Relaxed structures: MgCd4Se5

In MgCd4Se5, every Se atom was replaced by S or Te. Each began in the structure of MgCd4Se5, and the atoms and the lattice relaxed within its symmetry.

MgCd4S5 (I-4m2), held on the lattice of MgCd4Se5, relaxed in PBEsol (VASP):
{"group": "I-4m2", "cell": {"a": 4.294, "c": 30.16}, "sites": [["Cd", "4e", 0, 0, 0.098], ["Cd", "4e", 0, 0, 0.3007], ["Mg", "2b", 0, 0, 0.5], ["S", "2c", 0, 0.5, 0.25], ["S", "4f", 0, 0.5, 0.0472], ["S", "4f", 0, 0.5, 0.6487]]}
